Relaxed structures: HfSn2SSe5

Biaxial strain was applied to a sheet of HfSn2SSe5 in its plane. Positive strain is tensile. Only the atoms relaxed in the strained cells.

A sheet of HfSn2SSe5, relaxed in PBEsol (VASP):
9
Lattice="10.0065 -0.0041 0 -0.6985 3.6772 0 0 0 16.2797" pbc="T T F"
Se 7.125 3.258 6.501
Se 4.238 0.805 6.628
S 0.704 2.039 6.684
Hf 0.006 0.001 7.961
Sn 6.48 1.231 8.172
Sn 2.878 2.452 8.255
Se 8.682 1.649 9.645
Se 2.046 0.389 9.736
Se 5.072 2.868 9.78

A sheet of HfSn2SSe5, relaxed in LDA (GPAW):
9
Lattice="9.9223 0.0006 0 -0.6909 3.6372 0 0 0 16.2797" pbc="T T F"
Se 7.046 3.223 6.513
Se 4.21 0.8 6.661
S 0.724 2.022 6.671
Hf 0.004 0.001 7.915
Sn 6.425 1.221 8.194
Sn 2.862 2.428 8.277
Se 8.624 1.638 9.617
Se 2 0.38 9.721
Se 5.03 2.84 9.794

A sheet of HfSn2SSe5, relaxed in r2SCAN (VASP):
9
Lattice="10.096 -0.0036 0 -0.7046 3.7091 0 0 0 16.2797" pbc="T T F"
Se 7.213 3.292 6.524
Se 4.272 0.812 6.604
S 0.699 2.054 6.727
Hf 0.014 0.003 8.033
Sn 6.526 1.24 8.144
Sn 2.898 2.472 8.211
Se 2.12 0.403 9.728
Se 8.718 1.656 9.661
Se 5.105 2.891 9.73

A sheet of HfSn2SSe5, -1.5% biaxial strain in its plane, relaxed in PBEsol (VASP):
9
Lattice="9.8566 -0.004 0 -0.6881 3.6221 0 0 0 16.2797" pbc="T T F"
Se 7.022 3.21 6.47
Se 4.17 0.792 6.612
S 0.706 2.01 6.662
Hf 0.005 0.001 7.964
Sn 6.381 1.212 8.162
Sn 2.83 2.414 8.262
Se 8.552 1.625 9.666
Se 2.01 0.382 9.767
Se 4.999 2.826 9.796

A sheet of HfSn2SSe5, -0.75% biaxial strain in its plane, relaxed in PBEsol (VASP):
9
Lattice="9.9316 -0.0041 0 -0.6933 3.6497 0 0 0 16.2797" pbc="T T F"
Se 7.072 3.234 6.486
Se 4.204 0.799 6.621
S 0.706 2.025 6.672
Hf 0.006 0.001 7.961
Sn 6.431 1.222 8.168
Sn 2.854 2.433 8.259
Se 8.618 1.637 9.655
Se 2.027 0.385 9.751
Se 5.035 2.847 9.789

A sheet of HfSn2SSe5, +0.75% biaxial strain in its plane, relaxed in PBEsol (VASP):
9
Lattice="10.0817 -0.0041 0 -0.7038 3.7048 0 0 0 16.2797" pbc="T T F"
Se 7.178 3.283 6.515
Se 4.271 0.811 6.636
S 0.703 2.053 6.698
Hf 0.007 0.001 7.96
Sn 6.53 1.24 8.174
Sn 2.903 2.471 8.252
Se 8.746 1.661 9.635
Se 2.065 0.392 9.722
Se 5.109 2.89 9.77

A sheet of HfSn2SSe5, +1.5% biaxial strain in its plane, relaxed in PBEsol (VASP):
9
Lattice="10.1568 -0.0042 0 -0.709 3.7324 0 0 0 16.2797" pbc="T T F"
Se 7.231 3.307 6.529
Se 4.305 0.818 6.642
S 0.7 2.067 6.712
Hf 0.007 0.001 7.961
Sn 6.58 1.25 8.177
Sn 2.928 2.49 8.247
Se 8.809 1.673 9.626
Se 2.084 0.396 9.707
Se 5.146 2.911 9.761

A sheet of HfSn2SSe5, +1.5% biaxial strain in its plane, relaxed in LDA (GPAW):
9
Lattice="10.0712 0.0007 0 -0.7013 3.6917 0 0 0 16.2797" pbc="T T F"
Se 7.154 3.271 6.543
Se 4.277 0.812 6.671
S 0.717 2.049 6.701
Hf 0.004 0.001 7.924
Sn 6.523 1.239 8.196
Sn 2.911 2.465 8.265
Se 8.747 1.662 9.601
Se 2.044 0.388 9.691
Se 5.103 2.882 9.77

A sheet of HfSn2SSe5, +1.5% biaxial strain in its plane, relaxed in r2SCAN (VASP):
9
Lattice="10.2482 -0.0037 0 -0.7152 3.765 0 0 0 16.2797" pbc="T T F"
Se 7.32 3.341 6.55
Se 4.34 0.824 6.62
S 0.7 2.083 6.753
Hf 0.015 0.003 8.03
Sn 6.627 1.259 8.151
Sn 2.947 2.51 8.207
Se 8.848 1.681 9.639
Se 2.156 0.41 9.7
Se 5.18 2.934 9.712
